Relaxed structures: CdSe

In CdSe, one Cd atom in 16 was replaced by Sr or Lu. All runs used one cell of 32 atoms, in which the atoms and the lattice relaxed.

CdSe (Fm-3m), relaxed in r2SCAN+SOC (our DFT code):
{"group": "Fm-3m", "cell": {"a": 5.685}, "sites": [["Cd", "4a", 0, 0, 0], ["Se", "4b", 0, 0, 0.5]]}

Sr substituting for Cd in CdSe (Fm-3m), 1 in 16, relaxed in r2SCAN (our DFT code):
{"group": "Im-3m", "cell": {"a": 11.449}, "sites": [["Cd", "6b", 0, 0, 0.5], ["Cd", "24h", 0, 0.2519, 0.2519], ["Se", "8c", 0.25, 0.25, 0.25], ["Se", "12d", 0, 0.25, 0.5], ["Se", "12e", 0, 0, 0.262], ["Sr", "2a", 0, 0, 0]]}

Sr substituting for Cd in CdSe (Fm-3m), 1 in 16, relaxed in PBEsol (our DFT code):
{"group": "Im-3m", "cell": {"a": 11.33}, "sites": [["Cd", "6b", 0, 0, 0.5], ["Cd", "24h", 0, 0.2516, 0.2516], ["Se", "8c", 0.25, 0.25, 0.25], ["Se", "12d", 0, 0.25, 0.5], ["Se", "12e", 0, 0, 0.2625], ["Sr", "2a", 0, 0, 0]]}

Sr substituting for Cd in CdSe (Fm-3m), 1 in 16, relaxed in BEEF-vdW (VASP):
{"group": "Im-3m", "cell": {"a": 11.675}, "sites": [["Cd", "6b", 0, 0, 0.5], ["Cd", "24h", 0, 0.2518, 0.2518], ["Se", "8c", 0.25, 0.25, 0.25], ["Se", "12d", 0, 0.25, 0.5], ["Se", "12e", 0, 0, 0.2616], ["Sr", "2a", 0, 0, 0]]}

Sr substituting for Cd in CdSe (Fm-3m), 1 in 16, relaxed in r2SCAN+SOC (our DFT code):
{"group": "Im-3m", "cell": {"a": 11.447}, "sites": [["Cd", "6b", 0, 0, 0.5], ["Cd", "24h", 0, 0.2519, 0.2519], ["Se", "8c", 0.25, 0.25, 0.25], ["Se", "12d", 0, 0.25, 0.5], ["Se", "12e", 0, 0, 0.262], ["Sr", "2a", 0, 0, 0]]}

Lu substituting for Cd in CdSe (Fm-3m), 1 in 16, relaxed in r2SCAN (our DFT code):
{"group": "Im-3m", "cell": {"a": 11.398}, "sites": [["Cd", "6b", 0, 0, 0.5], ["Cd", "24h", 0, 0.2515, 0.2515], ["Lu", "2a", 0, 0, 0], ["Se", "8c", 0.25, 0.25, 0.25], ["Se", "12d", 0, 0.25, 0.5], ["Se", "12e", 0, 0, 0.2477]]}

Lu substituting for Cd in CdSe (Fm-3m), 1 in 16, relaxed in PBEsol (our DFT code):
{"group": "Im-3m", "cell": {"a": 11.283}, "sites": [["Cd", "6b", 0, 0, 0.5], ["Cd", "24h", 0, 0.2513, 0.2513], ["Lu", "2a", 0, 0, 0], ["Se", "8c", 0.25, 0.25, 0.25], ["Se", "12d", 0, 0.25, 0.5], ["Se", "12e", 0, 0, 0.2486]]}

Lu substituting for Cd in CdSe (Fm-3m), 1 in 16, relaxed in BEEF-vdW (VASP):
{"group": "Im-3m", "cell": {"a": 11.623}, "sites": [["Cd", "6b", 0, 0, 0.5], ["Cd", "24h", 0, 0.2512, 0.2512], ["Lu", "2a", 0, 0, 0], ["Se", "8c", 0.25, 0.25, 0.25], ["Se", "12d", 0, 0.25, 0.5], ["Se", "12e", 0, 0, 0.2463]]}

Lu substituting for Cd in CdSe (Fm-3m), 1 in 16, relaxed in r2SCAN+SOC (our DFT code):
{"group": "Im-3m", "cell": {"a": 11.395}, "sites": [["Cd", "6b", 0, 0, 0.5], ["Cd", "24h", 0, 0.2514, 0.2514], ["Lu", "2a", 0, 0, 0], ["Se", "8c", 0.25, 0.25, 0.25], ["Se", "12d", 0, 0.25, 0.5], ["Se", "12e", 0, 0, 0.2476]]}
